Crystal record: PtPdTe4 (P2/m)

The starting structure is that of PdTe2 (P-3m1), with half of the Pd replaced by Pt in one ordered arrangement.

Method
Structure relaxed by PBE+D3(BJ) in our DFT code.

Computing times, on virtual CPUs of a shared Intel Xeon (Granite Rapids) server
Method | k-points | One run
PBE+D3(BJ) (our DFT code) | 8×10×6 | 5 min on 1 CPU
r2SCAN (VASP) | 8×10×6 | not given
One run is the wall time to compute the 6-atom cell from scratch, at fixed geometry with those k-points, plus any analysis of its bands, orbitals and charges, which differs between methods.

The density of states is a broadened average over interpolated bands, and can be 20% or more from the value at the Fermi level itself.

Structure
data_PtPdTe4
_symmetry_space_group_name_H-M 'P2/m'
_symmetry_Int_Tables_number 10
_cell_length_a 5.081
_cell_length_b 4.05
_cell_length_c 7.017
_cell_angle_alpha 90
_cell_angle_beta 90.24
_cell_angle_gamma 90
loop_
_atom_site_label
_atom_site_fract_x
_atom_site_fract_y
_atom_site_fract_z
Pd1 0 0.5 0
Te1 0.272 0.5 0.3371
Te2 0.7341 0 0.1671
Pt1 0 0 0.5

Properties
Property | PBE+D3(BJ)
Formation energy (eV/atom) | −0.366
Volume per atom (Å³) | 24.06
Density of states within 0.4 eV of E_F (states/eV per atom) | 0.44

It has no band gap in PBE+D3(BJ).